Triclinic SrFe2P4O14 from first principles

The starting structure is Materials Project mp-556067.

Method
VASP relaxed the atoms and the lattice in PBE+U, with PBE PAW potentials (O, P, Fe_pv, Sr_sv), a 520 eV cutoff, Gaussian smearing of 0.05 eV, U = 5.3 eV on Fe d and 5×3×3 k-points along the computed cell's own vectors. r2SCAN was run once at that geometry, with no U, from the same starting spins. The spins are collinear and spin–orbit coupling is left out, so no moment has an orbital part. An atom's moment is the part within a sphere round it, so the atoms' moments needn't add up to the cell's. In a test, such moments on V to Ni lay typically 0.2 to 0.4 μB from measured ordered moments. In a test, a search of spin orders like the one below ended with antiparallel spins for three in four known antiferromagnets, and with parallel ones for seven in eight ferromagnets.

Computing times, on virtual CPUs of a shared server
Method | k-points | Work | Runs | Total CPU time
PBE+U (VASP) | 5×3×3 | 1 cell of 21 atoms, relaxed | 5 | 86 min
r2SCAN (VASP) | 5×3×3 | 1 cell of 21 atoms, fixed geometry | 1 | 50 min
A total includes any relaxation, mostly from another method's geometry, and further runs for band edges, spin states, other properties or references, whose cells and meshes can differ.

The PBE+U formation energy is against the pure elements, each relaxed by the same method but with no U on Fe. It includes the fitted corrections of Wang et al. (2021) that the Materials Project uses: −0.687 eV for each O and −2.256 eV for each Fe. In a test on known compounds, such values lay typically 0.05 eV per atom from measured enthalpies, and over 0.18 in one case of ten. It doesn't show whether the crystal is stable against other compounds.

Results
Net spin moment of the 21-atom cell: PBE+U gives 0.00 μB, r2SCAN gives 0.00 μB
Formation energy: PBE+U gives −2.642 eV/atom
Volume: PBE+U gives 12.78 Å³ per atom

In PBE+U the state given has antiparallel spins that cancel, and a gap at the computed k-points. Its spins started with sizes of 5 μB on Fe. The crystal was first relaxed from a start with parallel spins, and one other pattern of signs was then tried at that geometry. That lay 13 meV per atom of Fe below the first state, so it was relaxed in its turn and is the one given. The first had parallel spins, with a net moment of 10.00 μB for this cell. An order that wasn't tried may lie lower. The relaxation kept the symmetry of the atoms and their starting spins. Any distortions of under 0.02 Å were then averaged out.

Structure
The crystal is triclinic (P-1). Its 21-atom cell in extended XYZ format, in Å:
21
Lattice="4.8776 -0.0316 0.0084 2.0701 6.8703 0.013 0.3758 -0.0504 7.9958" pbc="T T T"
O 1.69 5.225 0.929
O 5.633 1.563 7.088
O 3.795 0.595 5.675
O 3.529 6.193 2.342
O 3.925 5.438 5.19
O 3.399 1.35 2.827
O 2.454 3.791 6.381
O 4.87 2.997 1.636
O 2.578 2.379 0.713
O 4.746 4.41 7.305
O 6.136 5.616 3.44
O 1.187 1.172 4.577
O 4.572 2.987 5.22
O 2.751 3.802 2.797
P 2.274 5.295 2.374
P 5.05 1.494 5.643
P 3.88 4.182 6.034
P 3.444 2.606 1.983
Fe 1.035 3.435 0.007
Fe 2.627 -0.041 4.002
Sr 2.439 -0.016 0.004

Spin moments in μB, in the same order of atoms:
PBE+U: 0.05 0.05 −0.05 −0.05 −0.06 −0.06 0.07 0.07 0.06 0.06 −0.07 −0.07 0.00 0.00 −0.01 −0.01 0.00 0.00 4.36 −4.39 0.00
r2SCAN: 0.06 0.06 −0.06 −0.06 −0.07 −0.07 0.10 0.10 0.08 0.08 −0.09 −0.09 0.00 0.00 −0.01 −0.01 0.00 0.00 4.21 −4.23 0.00